Crystal record: Rb2Sb2STeSe2 (P1)

This crystal was modelled from Rb2Sb2SSe3 (P1) by replacing 33.3% of the Se by Te in an ordered pattern.

Our DFT code relaxed the cell in r2SCAN, with our DFT code's soft PAW datasets, plane waves to 500 eV, Gaussian smearing of 0.02 eV. That geometry also served for the hybrid HSE06 (VASP). A copy was also relaxed with PBEsol (our DFT code) and the machine-learned potential PET-OMAD-S.

Computing times, on virtual CPUs of a shared AMD EPYC server
Method | k-points | One run
r2SCAN (our DFT code) | 4×4×4 | 2.7 min on 1 CPU
PBEsol (our DFT code) | 4×4×4 | 93 s on 1 CPU
r2SCAN+D3(BJ) (VASP) | 4×4×4 | not given
TASK (GPAW) | 4×4×4 | not given
DD-PBE0 (our DFT code) | 2×2×2 | 64 s on 1 CPU
HSE06 (VASP) | 2×2×2 | not given
PET-OMAD-S | n/a | under 1 s on 1 CPU
One run is the wall time to compute the 8-atom cell from scratch, at fixed geometry with those k-points, plus any analysis of its bands, orbitals and charges, which differs between methods. One run of DD-PBE0 (our DFT code) leaves out the run for its permittivity.

Spin-orbit coupling is left out of the properties listed below, though the crystal holds Sb and Te. The formation energy's elemental references include the S8 molecule.

Property | r2SCAN | HSE06 | PBEsol | PET-OMAD-S
Band gap (eV) | 1.56 | 1.98 | 1.17 | n/a
Formation energy (eV/atom) | −0.772 | n/a | −0.623 | −0.623
Volume per atom (Å³) | 37.98 | n/a | 36.35 | 36.23
Bulk modulus (GPa) | n/a | n/a | 13 | 13
Harmonic-mean electron mass (m_e) | 0.504 | n/a | 0.411 | n/a
Long-wavelength refractive index | 2.37 | n/a | 2.60 | n/a
Shear modulus (GPa) | n/a | n/a | 6 | 6
Debye temperature from elasticity (K) | n/a | n/a | 117 | 120

In r2SCAN the gap is indirect; the valence edge is mainly Se p and Te p.

At 0 K, r2SCAN finds no imaginary vibration at the zone centre.

The crystal is triclinic (P1). Its primitive cell in fractional coordinates:
a, b, c = 6.73, 7.208, 7.29 Å; α, β, γ = 113.6°, 104.36°, 97.13°
S 0.5197 0.0916 0.0365
Te 0.3297 0.2297 0.5468
Se 0.8097 0.614 0.4768
Se 0.9248 0.4582 0.9383
Rb 0.9914 0.9926 0.9927
Rb 0.3237 0.7093 0.4932
Sb 0.5761 0.4243 0.0257
Sb 0.7265 0.2636 0.4879